Relaxed structures: Ba2Mg3Al

One point defect at a time was put into Ba2Mg3Al: Mg vacancy; Al vacancy; Mg interstitial. The perfect cell has 24 atoms. Its lattice was held, and the atoms relaxed.

Ba2Mg3Al (R-3m), relaxed in r2SCAN (VASP):
{"group": "R-3m", "cell": {"a": 6.418, "c": 15.874}, "sites": [["Al", "3a", 0, 0, 0], ["Ba", "6c", 0, 0, 0.3718], ["Mg", "9d", 0, 0.5, 0.5]]}

A neutral Mg vacancy in Ba2Mg3Al (R-3m), 24-atom cell, relaxed in r2SCAN (VASP):
{"group": "C2/m", "cell": {"a": 12.92, "b": 12.836, "c": 9.106, "beta": 90.52}, "sites": [["Al", "4h", 0, 0.2468, 0.5], ["Al", "4i", 0.2295, 0.5, 0.004], ["Ba", "4i", 0.1188, 0, 0.6341], ["Ba", "4i", 0.1197, 0.5, 0.6278], ["Ba", "8j", 0.1256, 0.2421, 0.876], ["Mg", "2b", 0, 0.5, 0], ["Mg", "4f", 0.25, 0.25, 0.5], ["Mg", "8j", 0.1262, 0.3717, 0.2494], ["Mg", "8j", 0.1324, 0.1242, 0.2565]]}

A neutral Mg vacancy in Ba2Mg3Al (R-3m), 24-atom cell, relaxed in PBEsol (VASP):
{"group": "C2/m", "cell": {"a": 12.728, "b": 12.666, "c": 8.978, "beta": 90.4}, "sites": [["Al", "4h", 0, 0.2463, 0.5], ["Al", "4i", 0.2352, 0.5, 0.9988], ["Ba", "4i", 0.1175, 0, 0.6352], ["Ba", "4i", 0.1195, 0.5, 0.6273], ["Ba", "8j", 0.1258, 0.2435, 0.8748], ["Mg", "2b", 0, 0.5, 0], ["Mg", "4f", 0.25, 0.25, 0.5], ["Mg", "8j", 0.1265, 0.3728, 0.2487], ["Mg", "8j", 0.132, 0.1234, 0.2519]]}

A neutral Al vacancy in Ba2Mg3Al (R-3m), 24-atom cell, relaxed in r2SCAN (VASP):
{"group": "R-3m", "cell": {"a": 12.836, "c": 15.874}, "sites": [["Al", "9e", 0, 0.5, 0], ["Ba", "6c", 0, 0, 0.3762], ["Ba", "18h", 0.0017, 0.5009, 0.6291], ["Mg", "18g", 0, 0.2529, 0.5], ["Mg", "18h", 0.0865, 0.173, 0.1792]]}

A neutral Al vacancy in Ba2Mg3Al (R-3m), 24-atom cell, relaxed in PBEsol (VASP):
{"group": "R-3m", "cell": {"a": 12.666, "c": 15.626}, "sites": [["Al", "9e", 0, 0.5, 0], ["Ba", "6c", 0, 0, 0.3752], ["Ba", "18h", 0.0003, 0.5002, 0.6292], ["Mg", "18g", 0, 0.2525, 0.5], ["Mg", "18h", 0.0852, 0.1705, 0.1768]]}

A neutral Mg interstitial in Ba2Mg3Al (R-3m), 24-atom cell, relaxed in r2SCAN (VASP):
25
Lattice="0 -7.4109 -5.2915 -6.4181 3.7055 -5.2915 6.4181 3.7055 -5.2915" pbc="T T T"
Al 0.045 0.13 -15.714
Mg 1.357 0.887 -13.357
Mg -0.138 -1.714 -13.177
Mg -1.643 0.893 -13.176
Ba 3.209 -1.659 -11.128
Ba 0.078 3.765 -11.129
Ba -3.209 -1.749 -11.043
Al -0.045 -3.576 -10.423
Al -3.209 1.906 -10.422
Ba 0.099 0.161 -9.867
Mg 3.209 1.959 -9.046
Mg -1.357 -2.818 -8.066
Mg -3.209 0.389 -8.066
Mg 0.138 -5.419 -7.886
Mg 1.643 -2.813 -7.885
Mg -4.715 2.985 -7.887
Mg -1.703 2.985 -7.887
Mg 3.209 -0.387 -7.521
Mg 1.18 3.129 -7.52
Al -3.209 -1.75 -6.382
Ba -0.078 0.059 -5.837
Ba 3.209 1.957 -4.797
Ba -0.099 -3.544 -4.575
Ba -3.209 1.843 -4.576
Mg -1.18 -0.576 -2.229

A neutral Mg interstitial in Ba2Mg3Al (R-3m), 24-atom cell, relaxed in PBEsol (VASP):
25
Lattice="0 -7.3124 -5.2088 -6.3328 3.6562 -5.2088 6.3328 3.6562 -5.2088" pbc="T T T"
Mg 1.364 0.89 -13.16
Mg -0.124 -1.694 -12.965
Mg -1.618 0.894 -12.964
Ba -3.166 -1.727 -10.877
Ba 3.166 -1.629 -10.946
Ba 0.08 3.711 -10.947
Al -6.283 -3.525 -10.271
Al -0.049 -3.525 -10.271
Al -3.166 1.874 -10.27
Ba 0.095 0.159 -9.717
Mg 3.166 1.93 -8.919
Mg -1.364 -2.766 -7.951
Mg -3.166 0.356 -7.951
Mg 0.124 -5.351 -7.756
Mg 1.618 -2.762 -7.755
Mg -4.661 2.936 -7.757
Mg -1.671 2.936 -7.757
Mg 3.166 -0.342 -7.4
Mg 1.2 3.068 -7.4
Al -3.166 -1.725 -6.267
Ba -0.08 0.055 -5.739
Ba 3.166 1.929 -4.708
Ba -0.095 -3.497 -4.508
Ba -3.166 1.819 -4.511
Mg -1.2 -0.588 -2.191
